Relaxed structures from a DFT study of Pb on Si's site in SiO2 (P3221)

They can include metastable forms and reference structures, such as a clean host or a free molecule. Learned potentials proposed many of the starting structures, and made any amorphous part.

A periodic cell (O108PbSi53, charge -1, atomic moments summing to 0.9 μB), relaxed in r2SCAN:
162
Lattice="7.3794 -4.2605 -10.8317 0 8.521 -10.8317 7.3794 4.2605 10.8317" pbc="T T T"
O 8.189 5.851 -17.419
O 5.782 3.558 -16.929
Si 6.316 2.167 -16.318
O 7.793 2.382 -15.696
O 7.702 6.261 -14.854
Si 8.75 1.948 -14.459
Si 11.073 6.311 -14.512
Si 6.192 6.366 -14.32
O 8.144 0.614 -13.785
O 10.587 4.961 -13.788
O 5.697 4.959 -13.719
O 11.144 7.456 -13.357
O 8.751 3.131 -13.349
O 6.167 7.495 -13.162
Si 9.659 4.279 -12.67
Si 7.196 -0.002 -12.636
Si 4.764 4.264 -12.599
O 6.25 1.128 -11.976
O 8.707 5.391 -11.987
O 3.765 5.325 -11.92
O 13.077 7.82 -11.555
O 8.141 -0.618 -11.485
O 5.723 3.647 -11.455
O 10.593 3.639 -11.509
O 3.208 7.819 -11.484
O 8.149 7.917 -11.461
Si 6.22 2.257 -10.818
Si 3.695 6.467 -10.763
Si 8.66 6.519 -10.834
O 7.698 2.459 -10.213
O 5.17 6.693 -10.151
O 10.124 6.757 -10.198
O 10.157 1.737 -9.714
O 7.658 6.011 -9.674
O 12.6 5.983 -9.739
O 7.797 -2.385 -9.573
O 5.218 1.815 -9.632
O 2.698 5.962 -9.593
Si 1.148 6.01 -9.1
Si 11.17 6.277 -9.063
Si 6.318 -2.17 -8.955
Si 8.712 1.991 -9.046
Si 3.764 2.052 -8.978
Si 6.211 6.253 -9.003
O 3.417 9.004 -8.86
O 10.669 4.903 -8.391
O 8.217 9.158 -8.383
O 8.199 0.646 -8.328
O 5.72 4.887 -8.303
O 13.164 9.219 -8.344
O 8.781 3.151 -7.924
O 6.335 7.4 -7.878
O 11.294 7.423 -7.934
O 6.274 -1.009 -7.826
O 3.809 3.183 -7.822
O 0.833 6.919 -7.837
Si 9.729 4.262 -7.252
Si 7.193 0.141 -7.16
Si 4.717 4.344 -7.155
Pb 2.104 8.526 -7.226
Si 7.276 8.522 -7.222
Si 12.242 8.52 -7.221
O 6.228 1.347 -6.671
O 11.187 1.077 -6.62
O 13.653 5.268 -6.617
O 8.805 5.401 -6.591
O 3.785 5.528 -6.582
O 6.336 9.646 -6.567
O 11.297 9.62 -6.508
O 3.289 -0.644 -6.051
O 0.82 3.614 -6.115
O 10.652 3.6 -6.108
O 8.215 7.885 -6.061
O 5.596 3.745 -5.932
O 8.021 -0.272 -5.824
O 3.403 8.034 -5.586
Si 11.141 2.206 -5.463
Si 3.792 -2.017 -5.378
Si 1.334 2.269 -5.396
Si 6.177 2.341 -5.393
Si 8.777 6.514 -5.422
Si 8.521 -1.751 -5.335
Si 3.838 6.54 -5.294
O 10.074 -1.709 -4.852
O 12.597 2.442 -4.809
O 5.381 6.58 -4.807
O 10.258 6.747 -4.823
O 5.22 -1.721 -4.7
O 2.778 2.523 -4.727
O 7.643 2.557 -4.749
O 10.115 1.744 -4.303
O 12.706 5.987 -4.268
O 5.168 10.345 -4.293
O 5.218 1.726 -4.241
O 7.846 5.972 -4.216
O 10.124 10.284 -4.244
O 2.868 5.891 -4.142
Si 3.775 1.99 -3.567
Si 8.675 2.01 -3.627
Si 13.6 2.001 -3.624
Si 6.354 6.135 -3.624
Si 11.243 6.24 -3.638
Si 8.66 10.522 -3.607
O 8.154 0.636 -2.959
O 13.105 0.61 -2.987
O 5.818 4.757 -2.992
O 10.691 4.873 -2.977
O 8.15 9.124 -2.979
O 3.213 0.62 -2.933
O 8.821 3.119 -2.454
O 13.629 3.13 -2.466
O 6.358 7.251 -2.459
O 11.282 7.361 -2.475
O 8.707 11.65 -2.454
O 3.899 3.089 -2.388
Si 2.281 -0.02 -1.772
Si 12.145 -0.007 -1.844
Si 7.216 0.064 -1.771
Si 4.841 4.26 -1.806
Si 9.759 4.259 -1.804
Si 7.219 8.456 -1.837
O 6.174 9.547 -1.273
O 6.358 1.272 -1.151
O 3.899 5.431 -1.222
O 8.822 5.398 -1.153
O 1.374 1.129 -1.092
O 11.283 1.157 -1.136
O 8.156 7.881 -0.65
O 10.692 3.643 -0.632
O 5.819 3.765 -0.62
Si 6.196 10.677 -0.116
Si 1.373 2.31 0.02
Si 11.246 2.278 0.028
Si 6.358 2.389 0.013
Si 3.775 6.53 -0.043
Si 8.676 6.508 0.019
O 7.702 10.791 0.427
O 2.87 2.63 0.534
O 7.851 2.549 0.602
O 5.218 6.794 0.632
O 12.71 2.528 0.656
O 10.116 6.773 0.694
O 7.644 5.962 1.141
O 10.263 1.772 1.216
O 5.388 1.945 1.199
Si 3.845 1.98 1.683
Si 8.78 2.007 1.811
Si 6.177 6.179 1.784
O 8.02 8.792 2.211
O 5.596 4.775 2.322
O 10.656 4.919 2.499
O 3.786 2.99 2.973
O 8.805 3.121 2.978
O 6.228 7.172 3.063
Si 4.717 4.176 3.546
Si 7.193 8.38 3.549
Si 9.73 4.258 3.642
O 8.783 5.37 4.314
O 5.719 3.636 4.696
Si 6.211 2.268 5.393
O 7.658 2.508 6.066
O 7.699 6.062 6.602

A periodic cell (O48PbSi23, charge -2), relaxed in r2SCAN:
72
Lattice="-4.9196 -8.521 0 -9.8392 0 0 0 0 -10.8317" pbc="T T T"
Si -8.573 -6.289 -10.824
Si -3.644 -6.246 -10.779
Si -6.172 -2.039 -10.777
O -11.996 -6.002 -10.221
O -9.522 -1.899 -10.23
O -7.16 -5.989 -10.118
O -4.714 -1.835 -10.126
O -9.596 -6.922 -9.764
O -2.215 -2.508 -9.793
O -7.167 -2.659 -9.685
O -4.686 -6.622 -9.615
Si -11.081 -6.778 -9.091
Si -8.642 -2.569 -9.018
Si -3.615 -2.261 -9.018
Si -6.108 -6.289 -8.911
O -11.723 -8.16 -8.704
O -9.255 -4.06 -8.689
O -6.505 -7.679 -8.181
O -3.952 -3.588 -8.208
O -3.445 -1.017 -8.014
O -6.134 -5.045 -7.892
O -10.935 -5.776 -7.803
O -8.797 -1.813 -7.659
Si -10.045 -4.516 -7.346
Si -2.529 -0.002 -7.194
Pb -13.161 -8.363 -6.98
Si -4.94 -4.204 -7.032
O -4.031 -5.801 -6.94
O -5.892 -2.861 -6.666
O -10.965 -3.371 -6.64
O -8.423 -7.522 -6.41
O -9.015 -4.971 -6.172
O -1.584 -0.793 -6.15
O -6.513 -0.412 -5.737
Si -10.931 -2.197 -5.522
Si -8.555 -6.294 -5.391
Si -3.734 -5.656 -5.356
O -4.342 -4.152 -5.373
Si -5.993 -1.859 -5.398
O -12.056 -5.917 -4.847
O -9.484 -1.952 -4.85
O -7.128 -5.986 -4.711
O -4.548 -1.639 -4.655
O -4.603 -6.618 -4.346
O -2.089 -2.595 -4.307
O -9.608 -6.704 -4.241
O -6.975 -2.565 -4.247
Si -11.091 -6.466 -3.665
Si -8.445 -2.319 -3.662
Si -6.034 -6.447 -3.624
Si -3.517 -2.269 -3.62
O -6.453 -7.854 -2.964
O -11.611 -7.785 -2.91
O -8.964 -3.675 -2.94
O -4.012 -3.579 -2.821
O -8.486 -1.124 -2.551
O -11.003 -5.308 -2.536
O -5.953 -5.341 -2.46
O -3.334 -1.145 -2.456
Si -12.524 -8.518 -1.797
Si -7.396 -8.486 -1.812
Si -10.006 -4.253 -1.849
Si -5.042 -4.207 -1.768
O -10.929 -3.07 -1.263
O -8.361 -7.352 -1.204
O -6.043 -3.112 -1.161
O -13.477 -7.414 -1.089
O -9.149 -4.942 -0.672
O -6.673 -0.678 -0.668
O -4.151 -4.862 -0.601
O -1.554 -0.558 -0.626
Si -10.978 -2.008 -0.044

A periodic cell (O108PbSi53, charge -2), relaxed in r2SCAN:
162
Lattice="7.3794 -4.2605 -10.8317 0 8.521 -10.8317 7.3794 4.2605 10.8317" pbc="T T T"
Pb 9.052 4.403 -17.759
O 5.782 3.504 -16.977
Si 6.314 2.107 -16.362
O 7.762 2.354 -15.699
O 7.752 6.174 -15.114
Si 8.77 1.925 -14.503
Si 11.109 6.335 -14.502
Si 6.29 6.304 -14.445
O 8.188 0.585 -13.814
O 5.856 4.888 -13.802
O 10.565 4.976 -13.841
O 8.773 3.107 -13.388
O 6.305 7.422 -13.282
O 11.209 7.421 -13.3
Si 7.233 -0.015 -12.661
Si 4.891 4.253 -12.669
Si 9.67 4.263 -12.711
O 3.921 5.371 -12.052
O 6.288 1.13 -12.03
O 8.703 5.36 -12.016
O 10.622 3.626 -11.565
O 8.159 -0.634 -11.504
O 5.794 3.635 -11.48
O 3.235 7.801 -11.472
O 13.113 7.861 -11.499
O 8.117 7.865 -11.42
Si 8.717 -1.971 -10.784
Si 6.23 2.219 -10.833
Si 3.751 6.421 -10.82
Si 8.657 6.465 -10.834
O 7.674 2.37 -10.152
O 10.134 6.704 -10.232
O 5.196 6.667 -10.141
O 2.733 5.778 -9.754
O 5.161 1.759 -9.726
O 10.154 1.764 -9.722
O 7.677 5.944 -9.664
O 12.615 5.976 -9.736
O 7.682 -2.382 -9.616
Si 1.257 5.942 -9.089
Si 11.177 6.259 -9.081
Si 8.721 1.945 -8.993
Si 3.746 1.988 -9.001
Si 6.222 6.181 -8.995
Si 6.242 -2.094 -8.94
O 3.066 9.006 -8.62
O 10.681 4.905 -8.376
O 8.197 9.071 -8.378
O 5.742 4.792 -8.341
O 13.155 9.279 -8.276
O 8.35 0.603 -8.228
O 11.282 7.435 -7.982
O 6.183 -0.893 -7.879
O 8.785 3.164 -7.93
O 3.829 3.094 -7.832
O 6.342 7.303 -7.84
O 1.175 6.714 -7.733
Si 4.749 4.252 -7.171
Si 9.734 4.253 -7.247
Si 7.256 8.461 -7.205
Si 12.218 8.507 -7.225
Si 7.383 -0.047 -7.055
O 8.315 -1.573 -6.88
O 6.365 1.29 -6.731
O 13.688 5.23 -6.675
O 11.211 1.049 -6.597
O 3.842 5.449 -6.615
O 8.809 5.384 -6.57
O 6.343 9.617 -6.568
O 11.239 9.545 -6.471
O 0.855 3.566 -6.18
O 3.272 -0.693 -6.086
O 10.673 3.586 -6.118
O 5.617 3.651 -5.952
O 8.202 7.862 -6.031
O 3.428 7.997 -5.775
Si 11.148 2.194 -5.459
Si 3.781 -2.047 -5.385
O 7.948 0.109 -5.383
Si 1.339 2.219 -5.444
Si 6.236 2.238 -5.444
Si 3.845 6.541 -5.395
Si 8.761 6.489 -5.395
Si 8.602 -1.378 -5.297
O 5.235 -1.784 -4.754
O 10.133 -1.574 -4.812
O 2.793 2.437 -4.791
O 12.603 2.427 -4.803
O 5.366 6.552 -4.803
O 10.244 6.733 -4.803
O 7.613 2.629 -4.677
O 5.234 1.627 -4.3
O 10.119 1.767 -4.293
O 12.689 5.907 -4.339
O 5.189 10.345 -4.301
O 2.868 5.894 -4.226
O 7.828 5.964 -4.187
O 10.148 10.293 -4.208
Si 11.264 6.216 -3.657
Si 3.803 1.931 -3.628
Si 8.667 2.019 -3.622
Si 13.619 1.988 -3.633
Si 6.327 6.136 -3.606
Si 8.675 10.515 -3.59
O 13.138 0.6 -2.973
O 10.717 4.871 -2.961
O 8.169 9.112 -2.973
O 3.226 0.589 -2.935
O 5.836 4.77 -2.909
O 8.238 0.68 -2.824
O 3.894 3.069 -2.48
O 8.816 3.145 -2.461
O 13.653 3.122 -2.483
O 6.327 7.292 -2.469
O 11.382 7.358 -2.523
O 8.713 11.639 -2.431
Si 2.3 -0.031 -1.755
Si 7.23 0.025 -1.758
Si 12.185 -0.002 -1.813
Si 4.804 4.213 -1.802
Si 9.743 4.275 -1.814
Si 7.216 8.469 -1.834
O 6.234 9.609 -1.253
O 11.284 1.165 -1.165
O 3.86 5.391 -1.227
O 8.818 5.437 -1.193
O 1.392 1.113 -1.075
O 6.257 1.143 -1.139
O 5.677 3.623 -0.58
O 10.639 3.653 -0.62
O 8.141 7.885 -0.647
Si 3.764 6.511 -0.063
Si 6.251 10.714 -0.068
Si 11.174 2.269 0.011
Si 8.661 6.508 0.009
Si 6.187 2.233 0.056
O 7.726 10.853 0.538
O 2.807 2.598 0.621
O 5.216 6.764 0.6
O 7.673 2.446 0.657
O 12.608 2.526 0.674
O 10.089 6.764 0.7
O 10.147 1.721 1.136
O 7.624 5.911 1.099
O 5.21 1.708 1.204
Si 3.693 1.864 1.804
Si 8.692 1.937 1.798
Si 6.165 6.141 1.756
O 8.014 8.721 2.121
O 5.58 4.744 2.303
O 10.602 4.854 2.448
O 3.826 2.945 3.029
O 8.772 3.052 2.963
O 6.24 7.131 3.035
Si 7.227 8.338 3.486
Si 4.734 4.148 3.554
Si 9.705 4.197 3.606
O 8.751 5.296 4.289
O 5.778 3.629 4.686
Si 6.237 2.25 5.382
O 7.682 2.484 6.067
O 7.708 6.054 6.574

A periodic cell (O108PbSi53, charge -2), relaxed in r2SCAN:
162
Lattice="7.3794 -4.2605 -10.8317 0 8.521 -10.8317 7.3794 4.2605 10.8317" pbc="T T T"
O 5.765 3.494 -17.016
Si 6.243 2.087 -16.356
O 7.682 2.379 -15.681
O 7.732 6.151 -15.03
Si 8.716 1.966 -14.513
Si 11.141 6.368 -14.454
Si 6.262 6.301 -14.413
O 8.16 0.632 -13.787
O 5.752 4.892 -13.809
O 10.618 4.987 -13.809
O 8.776 3.149 -13.399
O 6.256 7.402 -13.225
O 11.331 7.404 -13.214
Si 4.82 4.251 -12.656
Si 9.678 4.288 -12.706
Si 7.234 0.009 -12.631
O 6.276 1.133 -11.977
O 3.858 5.364 -12.005
O 8.703 5.391 -12.028
O 8.187 -0.596 -11.48
O 5.766 3.653 -11.49
O 10.598 3.659 -11.529
O 8.17 7.913 -11.481
O 13.263 7.906 -11.474
O 3.187 7.799 -11.445
Si 8.678 6.511 -10.865
Si 6.231 2.261 -10.823
Si 3.742 6.439 -10.794
O 10.157 6.73 -10.259
O 7.691 2.445 -10.179
O 5.2 6.694 -10.158
O 5.201 1.823 -9.666
O 10.163 1.809 -9.678
O 2.772 5.809 -9.658
O 7.69 6.026 -9.682
O 12.632 6.058 -9.695
O 7.747 -2.366 -9.595
Si 1.239 5.626 -9.168
Si 11.169 6.296 -9.078
Si 8.718 2.023 -9.007
Si 3.749 2.064 -9.009
Si 6.241 6.261 -9.003
Si 6.303 -2.111 -8.926
O 3.431 9.031 -8.674
O 10.661 4.936 -8.385
O 8.203 9.163 -8.44
O 8.246 0.676 -8.261
O 5.776 4.88 -8.312
O 13.138 9.274 -8.318
O 11.221 7.48 -7.981
O 3.822 3.205 -7.867
O 8.755 3.207 -7.907
O 6.348 7.411 -7.879
O 6.317 -0.99 -7.765
O 0.959 5.824 -7.586
Pb 1.665 8.38 -7.53
Si 7.263 8.575 -7.255
Si 9.709 4.317 -7.24
Si 4.727 4.364 -7.185
Si 12.201 8.523 -7.235
Si 7.229 0.169 -7.1
O 8.635 -2.418 -6.742
O 6.238 1.38 -6.664
O 3.825 5.573 -6.664
O 11.2 1.164 -6.63
O 13.576 5.153 -6.593
O 8.778 5.473 -6.609
O 6.354 9.734 -6.617
O 11.263 9.592 -6.476
O 0.983 3.648 -6.243
O 3.3 -0.653 -6.094
O 10.606 3.666 -6.07
O 8.209 7.973 -6.082
O 5.566 3.763 -5.932
O 3.054 8.027 -5.835
O 7.999 -0.207 -5.725
Si 1.341 2.303 -5.476
Si 11.121 2.264 -5.454
Si 3.793 -2.007 -5.383
Si 8.658 -1.677 -5.368
Si 6.163 2.369 -5.385
Si 3.689 6.649 -5.436
Si 8.697 6.579 -5.432
O 2.781 2.468 -4.755
O 5.206 6.806 -4.839
O 10.154 6.781 -4.769
O 5.236 -1.737 -4.734
O 10.113 -1.488 -4.664
O 12.541 2.491 -4.737
O 7.618 2.608 -4.726
O 10.078 1.759 -4.327
O 2.806 5.909 -4.255
O 12.611 5.977 -4.307
O 7.673 6.078 -4.293
O 5.194 10.374 -4.326
O 5.216 1.743 -4.227
O 10.132 10.34 -4.224
Si 6.187 6.289 -3.689
Si 3.762 1.998 -3.569
Si 8.652 2.013 -3.632
Si 13.613 2.04 -3.63
Si 11.18 6.238 -3.639
Si 8.652 10.578 -3.626
O 5.682 4.897 -3.055
O 8.136 0.638 -2.967
O 13.196 0.621 -2.978
O 10.644 4.859 -3.002
O 8.103 9.178 -3.047
O 3.241 0.627 -2.89
O 11.289 7.348 -2.468
O 6.247 7.384 -2.497
O 3.853 3.135 -2.42
O 8.808 3.088 -2.434
O 13.662 3.132 -2.435
O 8.702 11.673 -2.437
Si 7.217 8.501 -1.874
Si 7.215 0.028 -1.791
Si 12.299 0.013 -1.78
Si 9.736 4.245 -1.811
Si 4.808 4.301 -1.835
Si 2.29 -0.011 -1.743
O 8.81 5.382 -1.178
O 6.298 9.627 -1.177
O 1.391 1.142 -1.066
O 6.303 1.183 -1.148
O 11.408 1.175 -1.107
O 3.907 5.443 -1.145
O 8.226 7.845 -0.812
O 5.839 3.718 -0.742
O 10.699 3.651 -0.656
Si 1.383 2.325 0.048
Si 11.262 2.309 0.031
Si 6.319 2.359 -0.029
Si 8.652 6.505 -0.015
Si 3.799 6.582 -0.001
Si 6.305 10.742 -0.01
O 7.825 2.529 0.542
O 2.857 2.613 0.611
O 7.772 10.859 0.65
O 12.678 2.634 0.726
O 10.102 6.76 0.658
O 5.221 6.902 0.681
O 7.599 5.886 1.034
O 10.245 1.77 1.171
O 5.359 1.972 1.181
O 7.95 8.405 1.745
Si 3.838 1.972 1.778
Si 8.758 2.015 1.754
Si 6.23 6.283 1.814
O 5.605 4.873 2.321
O 10.652 4.931 2.479
O 8.805 3.12 2.93
O 3.841 3.066 2.994
O 6.371 7.227 3.103
Si 7.394 8.562 3.418
Si 4.745 4.267 3.541
Si 9.723 4.255 3.611
O 8.768 5.338 4.301
O 5.742 3.73 4.708
Si 6.224 2.342 5.363
O 7.677 2.586 6.035
O 7.679 6.161 6.525

A periodic cell (O48PbSi23, charge -2), relaxed in r2SCAN:
72
Lattice="-4.9196 -8.521 0 -9.8392 0 0 0 0 -10.8317" pbc="T T T"
Si -8.435 -6.258 -10.787
Si -3.571 -6.175 -10.791
O -9.411 -2.685 -10.682
Si -6.142 -2.004 -10.712
O -11.896 -6.002 -10.284
O -4.65 -1.74 -10.155
O -7.101 -5.697 -10.046
O -2.193 -2.7 -9.973
O -9.464 -6.745 -9.658
O -4.6 -6.298 -9.567
O -7.115 -2.486 -9.519
Si -8.731 -2.508 -9.222
Si -10.986 -6.656 -9.077
Si -3.483 -2.198 -9.141
Si -6.025 -6.061 -8.861
O -11.525 -8.06 -8.637
O -9.404 -1.25 -8.562
O -8.986 -3.873 -8.364
O -6.429 -7.469 -8.211
O -4 -3.39 -8.197
O -3.128 -0.961 -8.198
O -10.946 -5.547 -7.872
O -6.045 -4.862 -7.756
Si -7.278 -8.437 -7.275
Si -9.981 -4.441 -7.228
Pb -8.024 -0.22 -7.089
Si -5.057 -3.786 -7.031
O -4.058 -6.778 -6.832
O -10.882 -3.257 -6.582
O -8.359 -7.517 -6.522
O -5.843 -2.461 -6.473
O -1.498 -0.699 -6.143
O -9.076 -5.047 -6.031
O -4.237 -4.43 -5.78
Si -3.724 -5.977 -5.511
Si -10.891 -2.097 -5.465
Si -8.491 -6.398 -5.375
O -11.204 -8.486 -5.177
Si -5.895 -1.514 -5.098
O -12.018 -6.089 -5.037
O -9.422 -1.879 -4.829
O -7.049 -6.055 -4.73
O -4.378 -1.569 -4.574
O -9.438 -6.966 -4.224
O -4.54 -6.552 -4.199
O -2.025 -2.535 -4.248
O -6.932 -2.337 -4.114
Si -11.068 -6.916 -3.975
Si -6.007 -6.462 -3.568
Si -8.461 -2.286 -3.581
Si -3.426 -2.257 -3.503
O -8.941 -3.72 -3.029
O -6.416 -7.888 -2.922
O -10.916 -5.571 -2.901
O -4.157 -3.57 -2.943
O -11.662 -7.895 -2.815
O -6.026 -5.349 -2.392
O -8.606 -1.153 -2.425
O -3.253 -1.221 -2.276
Si -10.035 -4.528 -2.112
Si -5.058 -4.212 -1.774
Si -2.274 -0.079 -1.698
Si -7.682 -0.021 -1.711
O -11.101 -3.424 -1.527
O -13.542 -7.443 -0.973
O -6.012 -3.148 -1.034
O -8.028 -7.53 -0.865
O -9.132 -5.195 -0.932
O -4.002 -4.834 -0.74
O -1.243 -0.848 -0.73
O -6.726 -0.696 -0.601
Si -10.925 -2.399 -0.289

A periodic cell (O48PbSi23, charge -1, atomic moments summing to 0.9 μB), relaxed in r2SCAN:
72
Lattice="-4.9196 -8.521 0 -9.8392 0 0 0 0 -10.8317" pbc="T T T"
Si -8.47 -6.254 -10.819
Si -13.435 -6.233 -10.783
Si -6.18 -2.038 -10.787
O -11.924 -6.05 -10.252
O -9.545 -1.898 -10.174
O -7.051 -5.939 -10.114
O -4.73 -1.777 -10.132
O -2.235 -2.553 -9.772
O -9.462 -6.858 -9.715
O -7.167 -2.692 -9.683
O -4.586 -6.582 -9.556
Si -10.971 -6.776 -9.136
Si -8.656 -2.652 -9.038
Si -3.636 -2.232 -9.041
Si -6.041 -6.328 -8.898
O -11.482 -8.245 -8.813
O -9.288 -4.12 -8.697
O -4.086 -3.564 -8.259
O -6.511 -7.72 -8.236
O -3.45 -1.044 -7.977
O -10.962 -5.83 -7.799
O -6.071 -5.136 -7.793
O -8.779 -1.951 -7.62
Si -10.048 -4.581 -7.329
Pb -7.923 -0.043 -7.17
Si -2.484 -0.037 -7.192
Si -5.128 -4.006 -7.099
O -4 -6.696 -6.751
O -10.961 -3.444 -6.609
O -6.006 -2.741 -6.613
O -8.341 -7.585 -6.336
O -8.976 -5.046 -6.208
O -1.502 -0.853 -6.21
O -4.327 -4.453 -5.748
O -6.494 -0.328 -5.58
Si -10.901 -2.242 -5.52
Si -8.521 -6.331 -5.354
Si -3.75 -5.934 -5.377
Si -5.996 -1.805 -5.27
O -9.442 -1.999 -4.873
O -12.063 -5.935 -4.821
O -4.488 -1.734 -4.692
O -7.117 -5.977 -4.644
O -2.063 -2.597 -4.288
O -9.609 -6.722 -4.234
O -4.593 -6.608 -4.16
O -6.954 -2.523 -4.151
Si -11.089 -6.477 -3.644
Si -8.464 -2.313 -3.626
Si -3.487 -2.309 -3.583
Si -6.06 -6.473 -3.53
O -6.491 -7.914 -2.952
O -11.611 -7.795 -2.881
O -8.957 -3.679 -2.926
O -4.067 -3.659 -2.915
O -8.549 -1.095 -2.553
O -10.978 -5.325 -2.509
O -3.368 -1.203 -2.401
O -6.005 -5.389 -2.34
Si -12.561 -8.512 -1.793
Si -9.981 -4.271 -1.829
Si -5.034 -4.239 -1.76
Si -2.494 -0.006 -1.778
O -8.329 -7.352 -1.173
O -10.911 -3.096 -1.232
O -5.993 -3.106 -1.158
O -13.507 -7.411 -1.071
O -9.081 -4.922 -0.66
O -6.739 -0.702 -0.66
O -4.082 -4.841 -0.604
O -1.58 -0.592 -0.584
Si -10.991 -2.04 -0.017

A periodic cell (O48PbSi23), relaxed in HSE06:
72
Lattice="-4.9196 -8.521 0 -9.8392 0 0 0 0 -10.8317" pbc="T T T"
Si -13.434 -6.244 -10.808
Si -6.125 -1.989 -10.791
O -11.94 -5.973 -10.263
O -9.528 -1.93 -10.301
O -6.993 -5.967 -10.19
O -4.666 -1.732 -10.165
O -9.447 -6.683 -9.712
O -2.193 -2.523 -9.736
O -4.542 -6.688 -9.572
O -7.108 -2.515 -9.613
Si -10.938 -6.565 -9.141
Si -8.63 -2.466 -9.078
Si -6.021 -6.418 -8.973
Si -3.615 -2.224 -9.048
O -11.391 -8.06 -8.748
O -9.155 -3.896 -8.539
O -6.521 -7.804 -8.328
O -4.118 -3.572 -8.33
O -3.476 -1.077 -7.934
O -10.962 -5.606 -7.828
O -6.012 -5.267 -7.836
O -8.829 -1.492 -7.808
Si -10.022 -4.411 -7.269
Pb -12.584 -8.517 -7.22
Si -7.447 -8.52 -7.221
Si -5.104 -4.108 -7.175
O -13.754 -7.022 -6.635
O -10.932 -3.253 -6.609
O -6.047 -2.914 -6.617
O -8.394 -7.44 -6.511
O -9.04 -4.947 -6.109
O -1.607 -0.718 -6.112
O -4.238 -4.621 -5.901
O -6.471 -0.461 -5.691
Si -10.942 -2.104 -5.469
Si -8.535 -6.296 -5.395
Si -3.711 -6.051 -5.363
Si -6.02 -1.958 -5.303
O -9.464 -1.834 -4.87
O -12.028 -6.009 -4.832
O -7.112 -5.999 -4.705
O -4.528 -1.847 -4.734
O -9.585 -6.79 -4.278
O -2.074 -2.559 -4.254
O -7.022 -2.55 -4.181
O -4.607 -6.588 -4.14
Si -11.043 -6.532 -3.652
Si -8.515 -2.277 -3.635
Si -3.518 -2.309 -3.577
Si -6.091 -6.451 -3.545
O -11.584 -7.873 -2.952
O -6.524 -7.88 -2.953
O -9.073 -3.644 -3.01
O -4.08 -3.651 -2.886
O -10.931 -5.416 -2.496
O -8.517 -1.123 -2.503
O -3.45 -1.148 -2.459
O -6.065 -5.34 -2.381
Si -9.992 -4.284 -1.855
Si -5.073 -4.237 -1.755
Si -7.592 0.001 -1.805
Si -2.535 -0.001 -1.807
O -8.369 -7.371 -1.158
O -10.983 -3.18 -1.229
O -13.437 -7.396 -1.11
O -6.011 -3.102 -1.118
O -9.002 -4.872 -0.723
O -6.668 -0.648 -0.656
O -1.61 -0.642 -0.656
O -4.156 -4.877 -0.598
Si -11.011 -2.07 -0.065
Si -8.437 -6.215 -0.036

A periodic cell (O48PbSi23, charge -1, net moment 1 μB), relaxed in HSE06:
72
Lattice="-4.9196 -8.521 0 -9.8392 0 0 0 0 -10.8317" pbc="T T T"
Si -13.406 -6.23 -10.8
Si -6.163 -2 -10.761
O -11.897 -5.972 -10.301
O -9.52 -2.002 -10.333
O -6.975 -5.931 -10.173
O -4.689 -1.741 -10.167
O -2.215 -2.542 -9.781
O -9.406 -6.712 -9.72
O -4.526 -6.596 -9.553
O -7.139 -2.545 -9.593
Si -10.922 -6.657 -9.183
Si -8.674 -2.53 -9.056
Si -3.616 -2.203 -9.063
O -11.385 -8.14 -8.893
Si -5.998 -6.341 -8.937
O -9.186 -4.008 -8.607
O -6.489 -7.729 -8.289
O -4.099 -3.52 -8.285
O -3.429 -1.017 -8.006
O -10.955 -5.712 -7.846
O -6.028 -5.163 -7.828
O -8.965 -1.631 -7.788
Si -10.031 -4.498 -7.312
Pb -12.672 -8.509 -7.223
Si -2.475 0.001 -7.223
Si -5.111 -4.024 -7.131
O -4.075 -6.895 -6.641
O -10.949 -3.359 -6.619
O -6.041 -2.816 -6.596
O -8.344 -7.498 -6.441
O -9.02 -4.998 -6.155
O -1.575 -0.796 -6.157
O -4.263 -4.512 -5.835
O -6.472 -0.384 -5.559
Si -10.921 -2.182 -5.508
Si -8.534 -6.317 -5.379
Si -3.76 -5.992 -5.381
Si -6.008 -1.865 -5.263
O -12.061 -5.984 -4.855
O -9.452 -1.926 -4.888
O -7.134 -5.98 -4.658
O -4.492 -1.811 -4.724
O -9.609 -6.781 -4.278
O -2.06 -2.594 -4.274
O -4.599 -6.511 -4.096
O -6.981 -2.546 -4.143
Si -11.082 -6.52 -3.684
Si -8.489 -2.288 -3.642
Si -3.493 -2.311 -3.585
Si -6.085 -6.427 -3.522
O -6.485 -7.877 -2.954
O -9.021 -3.65 -2.981
O -11.614 -7.825 -2.915
O -4.099 -3.625 -2.879
O -10.943 -5.384 -2.545
O -3.39 -1.156 -2.458
O -8.553 -1.095 -2.547
O -6.075 -5.338 -2.337
Si -9.989 -4.291 -1.871
Si -12.547 -8.519 -1.806
Si -2.488 -0.001 -1.806
Si -5.07 -4.229 -1.74
O -10.99 -3.181 -1.268
O -8.311 -7.366 -1.157
O -13.469 -7.419 -1.066
O -6.021 -3.13 -1.073
O -9.021 -4.899 -0.733
O -6.7 -0.696 -0.694
O -1.57 -0.645 -0.653
O -4.104 -4.867 -0.625
Si -11.004 -2.093 -0.083
Si -8.409 -6.211 -0.029
